Crystal record: Fe4AlSi3 (P4/mmm)

The starting structure is a calculated one from the Alexandria database (agm006067483).

Method
r2SCAN: meta-GGA DFT (VASP), gave the structure
HSE06: hybrid DFT (VASP), at the r2SCAN geometry
PBEsol: plane-wave DFT (VASP), relaxed for itself

Computing times, on virtual CPUs of a shared Intel Xeon server
Method | k-points | One run
r2SCAN (VASP) | 9×9×7 | not given
r2SCAN (GPAW) | 9×9×7 | 2.4 min on 4 CPUs
PBEsol (VASP) | 9×9×7 | not given
rSCAN (GPAW) | 9×9×7 | 5.3 min on 2 CPUs
OFR2 (VASP) | 9×9×7 | not given
HSE06 (VASP) | 8×8×6 | not given
PBEsol+DMFT (w2dynamics) | 12×12×8 | not given
One run is the wall time to compute the 8-atom cell from scratch, at fixed geometry with those k-points, plus any analysis of its bands, orbitals and charges, which differs between methods. HSE06 (VASP) takes its exact exchange from every second k-point along each axis. DMFT's k-points and times are for primitive cells, which can have fewer atoms, and one run covers its bands and all the iterations of its loop.

The properties listed below are for a state with no moment on Fe. HSE06 tends to make a metal's bands too wide and its moments too large, so a GGA is often nearer to measurement. The density of states is a broadened average over interpolated bands, and can be 20% or more from the value at the Fermi level itself.

Structure
The crystal is tetragonal (P4/mmm). Its primitive cell in JSON:
{"lattice_angstrom": [[3.8852, 0.0, 0.0], [0.0, 3.8852, 0.0], [0.0, 0.0, 5.5049]], "species": ["Al", "Si", "Si", "Si", "Fe", "Fe", "Fe", "Fe"], "fractional": [[0.0, 0.0, 0.0], [0.0, 0.0, 0.5], [0.5, 0.5, 0.0], [0.5, 0.5, 0.5], [0.0, 0.5, 0.2574], [0.0, 0.5, 0.7426], [0.5, 0.0, 0.2574], [0.5, 0.0, 0.7426]]}

Properties
Property | Method and value
Formation energy (eV/atom) | r2SCAN gives −0.310, PBEsol gives −0.632
Volume per atom (Å³) | r2SCAN gives 10.39, PBEsol gives 10.41
Bulk modulus (GPa) | PBEsol gives 253
Density of states at E_F (states/eV per atom) | r2SCAN gives 0.33, HSE06 gives 0.14, PBEsol gives 0.45
Shear modulus (GPa) | PBEsol gives 154

It has no band gap in r2SCAN, and the states at the Fermi level are mainly Fe d. It has none in HSE06 either. In GPAW, r2SCAN gives a formation energy of −0.262 eV/atom. LDA in the program GPAW has no result, as it didn't converge within the allowed steps. Dynamical mean-field theory (PBEsol+DMFT in w2dynamics; U = 6.6 eV and J = 0.82 eV on Fe d) describes the paramagnet at 600 K. Such results depend on U and J. The paramagnet is a Fermi liquid. It has a mass enhancement of 1.3 and no large unscreened d moment.

Stability
At 0 K, PBEsol finds no imaginary vibration at the zone centre.